Relaxed structures: WRh3

In WRh3, one Rh atom in 18 was replaced by Zn or As. All runs used one cell of 24 atoms, in which the atoms and the lattice relaxed.

WRh3 (P63/mmc), relaxed in BEEF-vdW (VASP):
{"group": "P6_3/mmc", "cell": {"a": 5.523, "c": 4.393}, "sites": [["Rh", "6h", 0.1671, 0.3342, 0.25], ["W", "2d", "1/3", "2/3", 0.75]]}

Zn substituting for Rh in WRh3 (P63/mmc), 1 in 18, relaxed in r2SCAN (VASP):
24
Lattice="5.4881 0 4.356 -2.7456 4.7196 4.3579 -2.7456 -4.7196 4.3579" pbc="T T T"
Rh -0.012 -1.57 3.271
Rh -1.369 0.789 3.274
Rh 1.374 0.846 3.273
Rh -2.746 -3.155 5.447
W 0 -3.161 5.402
Rh 1.369 -0.822 5.448
Rh 4.107 -0.781 5.431
W -2.746 1.566 5.447
Rh -1.377 -0.833 5.456
Rh -0.006 1.56 5.457
W 2.742 1.559 5.491
Rh -1.365 3.939 5.461
Rh 1.368 -3.874 7.62
W -2.781 -1.582 7.63
W 2.777 -1.582 7.62
Zn -0.002 -1.49 7.625
Rh -4.122 0.789 7.621
Rh -1.383 0.796 7.622
Rh 1.379 0.796 7.628
Rh 2.754 3.149 7.621
W -0.002 3.157 7.625
Rh -1.373 -0.822 9.803
Rh 1.373 -0.833 9.794
Rh 0.002 1.56 9.793

Zn substituting for Rh in WRh3 (P63/mmc), 1 in 18, relaxed in PBEsol (VASP):
24
Lattice="5.454 0 4.3357 -2.7282 4.6931 4.3372 -2.7282 -4.6931 4.3372" pbc="T T T"
Rh -0.01 -1.56 3.257
Rh -1.359 0.784 3.256
Rh 1.363 0.832 3.255
Rh -2.728 -3.137 5.421
W 0.001 -3.142 5.379
Rh -1.367 -0.823 5.427
Rh 1.361 -0.813 5.42
Rh 4.086 -0.777 5.409
W -2.728 1.558 5.421
Rh -0.004 1.551 5.431
Rh -1.36 3.916 5.432
W 2.725 1.551 5.462
Rh 1.363 -3.861 7.586
W -2.76 -1.571 7.594
W 2.757 -1.571 7.584
Zn -0.001 -1.49 7.589
Rh -4.098 0.784 7.586
Rh -1.372 0.79 7.586
Rh 1.369 0.79 7.592
W -0.001 3.141 7.589
Rh 2.735 3.133 7.584
Rh 0.001 1.551 9.747
Rh -1.364 -0.813 9.758
Rh 1.364 -0.823 9.752

Zn substituting for Rh in WRh3 (P63/mmc), 1 in 18, relaxed in BEEF-vdW (VASP):
24
Lattice="5.5412 0 4.4003 -2.7717 4.7651 4.4017 -2.7717 -4.7651 4.4017" pbc="T T T"
Rh -0.01 -1.589 3.304
Rh -1.384 0.797 3.308
Rh 1.391 0.856 3.306
Rh -2.772 -3.183 5.502
W 0 -3.193 5.454
Rh -1.392 -0.841 5.512
Rh 1.385 -0.83 5.502
Rh 4.145 -0.789 5.487
W -2.772 1.582 5.502
Rh -0.006 1.579 5.513
W 2.769 1.573 5.549
Rh -1.376 3.976 5.516
Rh 1.379 -3.909 7.696
W -2.811 -1.596 7.707
W 2.808 -1.596 7.697
Zn -0.001 -1.511 7.702
Rh -4.159 0.797 7.696
Rh -1.397 0.803 7.699
Rh 1.395 0.803 7.706
W -0.001 3.187 7.702
Rh 2.78 3.177 7.698
Rh -1.388 -0.83 9.902
Rh 1.389 -0.841 9.893
Rh 0.004 1.579 9.892

As substituting for Rh in WRh3 (P63/mmc), 1 in 18, relaxed in r2SCAN (VASP):
24
Lattice="5.4841 0 4.3737 -2.7448 4.7287 4.3772 -2.7448 -4.7287 4.3772" pbc="T T T"
Rh -0.013 -1.572 3.292
Rh -1.376 0.785 3.292
Rh 1.378 0.83 3.29
W -0.007 -3.187 5.413
Rh -2.745 -3.158 5.471
Rh -1.388 -0.828 5.487
Rh 1.38 -0.822 5.472
Rh 4.107 -0.788 5.455
W 2.746 1.542 5.526
W -2.745 1.581 5.471
Rh -0.003 1.572 5.47
Rh -1.369 3.941 5.484
Rh 1.36 -3.899 7.649
W 2.809 -1.607 7.648
Rh 2.751 3.157 7.647
W -2.815 -1.607 7.668
As -0.003 -1.413 7.658
Rh -4.115 0.785 7.65
Rh -1.388 0.803 7.66
Rh 1.382 0.803 7.657
W -0.003 3.162 7.658
Rh -1.386 -0.822 9.844
Rh 1.381 -0.828 9.829
Rh -0.004 1.572 9.846

As substituting for Rh in WRh3 (P63/mmc), 1 in 18, relaxed in PBEsol (VASP):
24
Lattice="5.4506 0 4.3518 -2.7275 4.7031 4.3547 -2.7275 -4.7031 4.3547" pbc="T T T"
Rh -0.012 -1.562 3.275
Rh -1.364 0.781 3.273
Rh 1.366 0.816 3.271
W -0.006 -3.166 5.39
Rh -2.728 -3.14 5.443
Rh 1.371 -0.814 5.442
Rh 4.086 -0.782 5.429
W -2.728 1.57 5.443
Rh -0.001 1.562 5.443
Rh -1.378 -0.818 5.454
W 2.728 1.537 5.493
Rh -1.363 3.921 5.454
Rh 1.356 -3.887 7.612
W -2.791 -1.595 7.629
W 2.786 -1.595 7.609
As -0.003 -1.419 7.619
Rh -4.092 0.781 7.613
Rh -1.377 0.796 7.621
Rh 1.372 0.796 7.617
W -0.003 3.145 7.619
Rh 2.734 3.141 7.608
Rh -1.376 -0.814 9.797
Rh 1.373 -0.818 9.784
Rh -0.005 1.562 9.795

As substituting for Rh in WRh3 (P63/mmc), 1 in 18, relaxed in BEEF-vdW (VASP):
24
Lattice="5.5381 0 4.4159 -2.772 4.7718 4.4197 -2.772 -4.7718 4.4197" pbc="T T T"
Rh -0.012 -1.591 3.323
Rh -1.39 0.794 3.325
Rh 1.395 0.845 3.322
Rh -2.773 -3.184 5.524
W -0.008 -3.214 5.462
Rh -1.403 -0.836 5.539
Rh 1.395 -0.829 5.523
Rh 4.145 -0.794 5.506
W -2.773 1.594 5.524
Rh -0.003 1.59 5.527
Rh -1.38 3.977 5.539
W 2.773 1.558 5.583
Rh 1.37 -3.927 7.722
W -2.845 -1.616 7.743
W 2.838 -1.616 7.721
As -0.004 -1.455 7.732
Rh -4.155 0.794 7.724
Rh -1.403 0.807 7.733
Rh 1.396 0.807 7.731
W -0.004 3.192 7.732
Rh 2.777 3.181 7.722
Rh -1.402 -0.829 9.941
Rh 1.396 -0.836 9.926
Rh -0.004 1.59 9.938
